PtAg2CuSn2 (Immm)

This crystal was built from NiAu2CuSn2 (Immm; itself made from CuAuSn by substitution) by replacing Au by Ag, then replacing Ni by Pt.

How was it computed?
The geometry is from PBEsol (VASP, 500 eV cutoff) under symmetry constraints. Values from the machine-learned potential SevenNet-l3i5 follow a separate relaxation.

Computing times, on virtual CPUs of a shared Intel Xeon server
Method | k-points | One run
PBEsol (VASP) | 10×10×10 | 3.1 min on 4 CPUs
r2SCAN (VASP) | 10×10×10 | 6.3 min on 8 CPUs
SevenNet-l3i5 | n/a | under 1 s on 1 CPU
One run is the wall time to compute the 6-atom cell from scratch, at fixed geometry with those k-points, plus any analysis of its bands, orbitals and charges, which differs between methods.

The density of states is a broadened average over interpolated bands, and can be 20% or more from the value at the Fermi level itself.

Where are the atoms?
data_PtAg2CuSn2
_symmetry_space_group_name_H-M 'Immm'
_symmetry_Int_Tables_number 71
_cell_length_a 3.908
_cell_length_b 4.291
_cell_length_c 13.084
_cell_angle_alpha 90
_cell_angle_beta 90
_cell_angle_gamma 90
loop_
_atom_site_label
_atom_site_fract_x
_atom_site_fract_y
_atom_site_fract_z
Pt1 0 0.5 0
Cu1 0.5 0 0
Sn1 0 0 0.3518
Ag1 0 0 0.1408

What does the calculation predict?
Formation energy (eV/atom): PBEsol gives −0.107, SevenNet-l3i5 gives −0.082
Volume per atom (Å³): PBEsol gives 18.28, SevenNet-l3i5 gives 19.35
Bulk modulus (GPa): SevenNet-l3i5 gives 77
Density of states at E_F (states/eV per atom): PBEsol gives 0.36

It has no band gap in PBEsol.

What is known of its stability?
At 0 K, SevenNet-l3i5 finds a vibration that is very soft or unstable.